Relaxed structures: VPt3

In VPt3, one Pt atom in 24 was replaced by Mn, Fe or Zn. All runs used one cell of 32 atoms, in which the atoms and the lattice relaxed.

Mn substituting for Pt in VPt3 (Pm-3m), 1 in 24, spin-polarized, relaxed in r2SCAN (doubtful: the run may have ended in a false, metastable or unconverged electronic or spin state):
{"group": "P4/mmm", "cell": {"a": 7.825, "c": 7.754}, "sites": [["Mn", "1a", 0, 0, 0], ["Pt", "1b", 0, 0, 0.5], ["Pt", "1c", 0.5, 0.5, 0], ["Pt", "1d", 0.5, 0.5, 0.5], ["Pt", "2e", 0, 0.5, 0.5], ["Pt", "2f", 0, 0.5, 0], ["Pt", "8s", 0, 0.2485, 0.2431], ["Pt", "8t", 0.249, 0.5, 0.252], ["V", "4j", 0.2568, 0.2568, 0], ["V", "4k", 0.2483, 0.2483, 0.5]]}

Mn substituting for Pt in VPt3 (Pm-3m), 1 in 24, spin-polarized, relaxed in PBEsol (doubtful):
{"group": "P4/mmm", "cell": {"a": 7.721, "c": 7.728}, "sites": [["Mn", "1a", 0, 0, 0], ["Pt", "1b", 0, 0, 0.5], ["Pt", "1c", 0.5, 0.5, 0], ["Pt", "1d", 0.5, 0.5, 0.5], ["Pt", "2e", 0, 0.5, 0.5], ["Pt", "2f", 0, 0.5, 0], ["Pt", "8s", 0, 0.2473, 0.2443], ["Pt", "8t", 0.2492, 0.5, 0.2509], ["V", "4j", 0.2486, 0.2486, 0], ["V", "4k", 0.2493, 0.2493, 0.5]]}

Fe substituting for Pt in VPt3 (Pm-3m), 1 in 24, spin-polarized, relaxed in r2SCAN (doubtful: the run may have ended in a false, metastable or unconverged electronic or spin state):
{"group": "P4/mmm", "cell": {"a": 7.798, "c": 7.769}, "sites": [["Fe", "1a", 0, 0, 0], ["Pt", "1b", 0, 0, 0.5], ["Pt", "1c", 0.5, 0.5, 0], ["Pt", "1d", 0.5, 0.5, 0.5], ["Pt", "2e", 0, 0.5, 0.5], ["Pt", "2f", 0, 0.5, 0], ["Pt", "8s", 0, 0.2479, 0.2433], ["Pt", "8t", 0.2492, 0.5, 0.2511], ["V", "4j", 0.2522, 0.2522, 0], ["V", "4k", 0.2491, 0.2491, 0.5]]}

Fe substituting for Pt in VPt3 (Pm-3m), 1 in 24, spin-polarized, relaxed in PBEsol (doubtful):
{"group": "P4/mmm", "cell": {"a": 7.715, "c": 7.727}, "sites": [["Fe", "1a", 0, 0, 0], ["Pt", "1b", 0, 0, 0.5], ["Pt", "1c", 0.5, 0.5, 0], ["Pt", "1d", 0.5, 0.5, 0.5], ["Pt", "2e", 0, 0.5, 0.5], ["Pt", "2f", 0, 0.5, 0], ["Pt", "8s", 0, 0.2468, 0.2442], ["Pt", "8t", 0.2492, 0.5, 0.2504], ["V", "4j", 0.2469, 0.2469, 0], ["V", "4k", 0.2496, 0.2496, 0.5]]}

Zn substituting for Pt in VPt3 (Pm-3m), 1 in 24, spin-polarized, relaxed in r2SCAN:
{"group": "P4/mmm", "cell": {"a": 7.808, "c": 7.76}, "sites": [["Pt", "1b", 0, 0, 0.5], ["Pt", "1c", 0.5, 0.5, 0], ["Pt", "1d", 0.5, 0.5, 0.5], ["Pt", "2e", 0, 0.5, 0.5], ["Pt", "2f", 0, 0.5, 0], ["Pt", "8s", 0, 0.2481, 0.2437], ["Pt", "8t", 0.249, 0.5, 0.2515], ["V", "4j", 0.2546, 0.2546, 0], ["V", "4k", 0.2485, 0.2485, 0.5], ["Zn", "1a", 0, 0, 0]]}

Zn substituting for Pt in VPt3 (Pm-3m), 1 in 24, spin-polarized, relaxed in PBEsol:
{"group": "P4/mmm", "cell": {"a": 7.748, "c": 7.705}, "sites": [["Pt", "1b", 0, 0, 0.5], ["Pt", "1c", 0.5, 0.5, 0], ["Pt", "1d", 0.5, 0.5, 0.5], ["Pt", "2e", 0, 0.5, 0.5], ["Pt", "2f", 0, 0.5, 0], ["Pt", "8s", 0, 0.2483, 0.2443], ["Pt", "8t", 0.249, 0.5, 0.2515], ["V", "4j", 0.2545, 0.2545, 0], ["V", "4k", 0.2488, 0.2488, 0.5], ["Zn", "1a", 0, 0, 0]]}
